Crystal record: V3Sn5Ge (C2)

This crystal was modelled from VGe2 (P6222) by replacing 83.3% of the Ge by Sn in an ordered pattern.

How was it computed?
Structure relaxed by r2SCAN in our DFT code. Also run on that structure: BLYP (VASP). Relaxed separately: PBEsol (our DFT code) and the machine-learned potential PET-OMat-S.

Computing times, on virtual CPUs of a shared AMD EPYC server
Method | k-points | One run
r2SCAN (our DFT code) | 7×7×5 | 2.5 min on 2 CPUs
PBEsol (our DFT code) | 7×7×5 | 3.1 min on 1 CPU
BLYP (VASP) | 7×7×5 | not given
PET-OMat-S | n/a | under 1 s on 1 CPU
PBEsol+DMFT (w2dynamics) | 8×8×4 | not given
One run is the wall time to compute the 9-atom cell from scratch, at fixed geometry with those k-points, plus any analysis of its bands, orbitals and charges, which differs between methods. DMFT's k-points and times are for primitive cells, which can have fewer atoms, and one run covers its bands and all the iterations of its loop.

r2SCAN tends to overstate a metal's moments. The density of states is a broadened average over interpolated bands, and can be 20% or more from the value at the Fermi level itself. Bulk V3Sn5Ge was computed with parallel spins. At its relaxed geometry under PBEsol, the lower of two antiparallel starts ends within 15 meV per magnetic atom, so the true order is left open. That test may not hold for r2SCAN, which finds much larger moments.

Where are the atoms?
Monoclinic, C2 (No. 5), with a = 5.203 Å, b = 8.989 Å, c = 7.274 Å, β = 90.2°
V 4c (0.241, 0.247, 0.323), 2a (0, 0.495, 0)
Sn 4c (0.250, 0.087, 0.677), 4c (0.245, 0.417, 0.663), 2a (0, 0.831, 0)
Ge 2a (0, 0.174, 0)

What does the calculation predict?
Property | r2SCAN | PBEsol | PET-OMat-S | BLYP
Formation energy (eV/atom) | 0.146 | 0.043 | 0.142 | n/a
Spin moment per atom (μB) | 0.33 | 0.12 | n/a | 0.17
Volume per atom (Å³) | 18.90 | 18.31 | 18.96 | n/a
Bulk modulus (GPa) | 104 | 112 | 91 | n/a
Density of states within 0.4 eV of E_F (states/eV per atom) | 0.42 | 0.67 | n/a | 0.69
Shear modulus (GPa) | 62 | 65 | 52 | n/a

It has no band gap in r2SCAN, and the states at the Fermi level are mainly V d. Dynamical mean-field theory (PBEsol+DMFT in w2dynamics; U = 4.9 eV and J = 0.64 eV on V d) describes the paramagnet at 600 K. Such results depend on U and J. The paramagnet is a Fermi liquid. It has a mass enhancement of 1.7 and unscreened d moments of up to 0.8 μB.

What is known of its stability?
At 0 K, PBEsol finds no imaginary vibration at the zone centre. In r2SCAN it is unstable against its elements.